Relaxed structures: In4Ga2PAs5

Hydrostatic pressure was applied to In4Ga2PAs5. The atoms and the lattice relaxed at each pressure.

In4Ga2PAs5 (P3m1), relaxed in LDA (CP2K):
{"group": "P3m1", "cell": {"a": 4.151, "c": 20.404}, "sites": [["As", "1a", 0, 0, 0.5054], ["As", "1b", "1/3", "2/3", 0.331], ["As", "1b", "1/3", "2/3", 0.8365], ["As", "1c", "2/3", "1/3", 0.1567], ["As", "1c", "2/3", "1/3", 0.6806], ["Ga", "1a", 0, 0, 0.873], ["Ga", "1b", "1/3", "2/3", 0.7169], ["In", "1a", 0, 0, 0.3778], ["In", "1b", "1/3", "2/3", 0.2032], ["In", "1c", "2/3", "1/3", 0.0287], ["In", "1c", "2/3", "1/3", 0.5524], ["P", "1a", 0, 0, 0.9879]]}

In4Ga2PAs5 (P3m1), at 1.5 GPa, relaxed in PBEsol (VASP):
{"group": "P3m1", "cell": {"a": 4.148, "c": 20.396}, "sites": [["As", "1a", 0, 0, 0.5055], ["As", "1b", "1/3", "2/3", 0.3309], ["As", "1b", "1/3", "2/3", 0.8366], ["As", "1c", "2/3", "1/3", 0.1564], ["As", "1c", "2/3", "1/3", 0.6808], ["Ga", "1a", 0, 0, 0.8728], ["Ga", "1b", "1/3", "2/3", 0.7169], ["In", "1a", 0, 0, 0.378], ["In", "1b", "1/3", "2/3", 0.2033], ["In", "1c", "2/3", "1/3", 0.0284], ["In", "1c", "2/3", "1/3", 0.5527], ["P", "1a", 0, 0, 0.9878]]}

In4Ga2PAs5 (P3m1), at 1.5 GPa, relaxed in LDA (CP2K):
{"group": "P3m1", "cell": {"a": 4.12, "c": 20.265}, "sites": [["As", "1a", 0, 0, 0.5055], ["As", "1b", "1/3", "2/3", 0.3309], ["As", "1b", "1/3", "2/3", 0.8365], ["As", "1c", "2/3", "1/3", 0.1565], ["As", "1c", "2/3", "1/3", 0.6808], ["Ga", "1a", 0, 0, 0.8727], ["Ga", "1b", "1/3", "2/3", 0.7169], ["In", "1a", 0, 0, 0.378], ["In", "1b", "1/3", "2/3", 0.2033], ["In", "1c", "2/3", "1/3", 0.0286], ["In", "1c", "2/3", "1/3", 0.5527], ["P", "1a", 0, 0, 0.9878]]}

In4Ga2PAs5 (P3m1), at 3 GPa, relaxed in PBEsol (VASP):
{"group": "P3m1", "cell": {"a": 4.117, "c": 20.252}, "sites": [["As", "1a", 0, 0, 0.5055], ["As", "1b", "1/3", "2/3", 0.3308], ["As", "1b", "1/3", "2/3", 0.8366], ["As", "1c", "2/3", "1/3", 0.1562], ["As", "1c", "2/3", "1/3", 0.6811], ["Ga", "1a", 0, 0, 0.8726], ["Ga", "1b", "1/3", "2/3", 0.7169], ["In", "1a", 0, 0, 0.3781], ["In", "1b", "1/3", "2/3", 0.2033], ["In", "1c", "2/3", "1/3", 0.0283], ["In", "1c", "2/3", "1/3", 0.5529], ["P", "1a", 0, 0, 0.9877]]}

In4Ga2PAs5 (P3m1), at 3 GPa, relaxed in LDA (CP2K):
{"group": "P3m1", "cell": {"a": 4.092, "c": 20.136}, "sites": [["As", "1a", 0, 0, 0.5055], ["As", "1b", "1/3", "2/3", 0.3308], ["As", "1b", "1/3", "2/3", 0.8365], ["As", "1c", "2/3", "1/3", 0.1563], ["As", "1c", "2/3", "1/3", 0.681], ["Ga", "1a", 0, 0, 0.8725], ["Ga", "1b", "1/3", "2/3", 0.7168], ["In", "1a", 0, 0, 0.3781], ["In", "1b", "1/3", "2/3", 0.2033], ["In", "1c", "2/3", "1/3", 0.0285], ["In", "1c", "2/3", "1/3", 0.5529], ["P", "1a", 0, 0, 0.9876]]}

In4Ga2PAs5 (P3m1), at 4.5 GPa, relaxed in PBEsol (VASP):
{"group": "P3m1", "cell": {"a": 4.09, "c": 20.111}, "sites": [["As", "1a", 0, 0, 0.5056], ["As", "1b", "1/3", "2/3", 0.3308], ["As", "1b", "1/3", "2/3", 0.8366], ["As", "1c", "2/3", "1/3", 0.1561], ["As", "1c", "2/3", "1/3", 0.6812], ["Ga", "1a", 0, 0, 0.8725], ["Ga", "1b", "1/3", "2/3", 0.7168], ["In", "1a", 0, 0, 0.3781], ["In", "1b", "1/3", "2/3", 0.2033], ["In", "1c", "2/3", "1/3", 0.0284], ["In", "1c", "2/3", "1/3", 0.5529], ["P", "1a", 0, 0, 0.9876]]}

In4Ga2PAs5 (P3m1), at 4.5 GPa, relaxed in LDA (CP2K):
{"group": "P3m1", "cell": {"a": 4.066, "c": 20.007}, "sites": [["As", "1a", 0, 0, 0.5056], ["As", "1b", "1/3", "2/3", 0.3308], ["As", "1b", "1/3", "2/3", 0.8365], ["As", "1c", "2/3", "1/3", 0.1562], ["As", "1c", "2/3", "1/3", 0.6812], ["Ga", "1a", 0, 0, 0.8724], ["Ga", "1b", "1/3", "2/3", 0.7168], ["In", "1a", 0, 0, 0.3782], ["In", "1b", "1/3", "2/3", 0.2034], ["In", "1c", "2/3", "1/3", 0.0285], ["In", "1c", "2/3", "1/3", 0.553], ["P", "1a", 0, 0, 0.9875]]}
